Relaxed structures: HfZrSe4

A uniaxial stress strained HfZrSe4 along [100]. Positive strain is tensile. Indices refer to the conventional cell of the ordered crystal (C2/m). The atoms and the rest of the lattice relaxed, so that the only stress is the imposed one.

HfZrSe4 (C2/m), relaxed in PBE+D3(BJ) (VASP):
{"group": "C2/m", "cell": {"a": 13.719, "b": 3.73, "c": 6.448, "beta": 117.99}, "sites": [["Hf", "2a", 0, 0, 0], ["Se", "4i", 0.1311, 0.5, 0.9669], ["Se", "4i", 0.1316, 0, 0.4625], ["Zr", "2d", 0, 0.5, 0.5]]}

HfZrSe4 (C2/m), -1% uniaxial strain along [100], relaxed in PBE+D3(BJ) (VASP):
{"group": "C2/m", "cell": {"a": 13.582, "b": 3.735, "c": 6.442, "beta": 117.6}, "sites": [["Hf", "2a", 0, 0, 0], ["Se", "4i", 0.1318, 0.5, 0.965], ["Se", "4i", 0.1323, 0, 0.4607], ["Zr", "2d", 0, 0.5, 0.5]]}

HfZrSe4 (C2/m), -2% uniaxial strain along [100], relaxed in PBE+D3(BJ) (VASP):
{"group": "C2/m", "cell": {"a": 13.445, "b": 3.74, "c": 6.435, "beta": 117.15}, "sites": [["Hf", "2a", 0, 0, 0], ["Se", "4i", 0.1324, 0.5, 0.9629], ["Se", "4i", 0.1329, 0, 0.4586], ["Zr", "2d", 0, 0.5, 0.5]]}

HfZrSe4 (C2/m), -3% uniaxial strain along [100], relaxed in PBE+D3(BJ) (VASP):
{"group": "C2/m", "cell": {"a": 13.308, "b": 3.747, "c": 6.428, "beta": 116.65}, "sites": [["Hf", "2a", 0, 0, 0], ["Se", "4i", 0.1329, 0.5, 0.9606], ["Se", "4i", 0.1334, 0, 0.4562], ["Zr", "2d", 0, 0.5, 0.5]]}

HfZrSe4 (C2/m), -3% uniaxial strain along [100], other dimensions held, relaxed in PBE+D3(BJ) (VASP):
{"group": "C2/m", "cell": {"a": 13.308, "b": 3.73, "c": 6.406, "beta": 117.28}, "sites": [["Hf", "2a", 0, 0, 0], ["Se", "4i", 0.134, 0.5, 0.9646], ["Se", "4i", 0.1346, 0, 0.4602], ["Zr", "2d", 0, 0.5, 0.5]]}
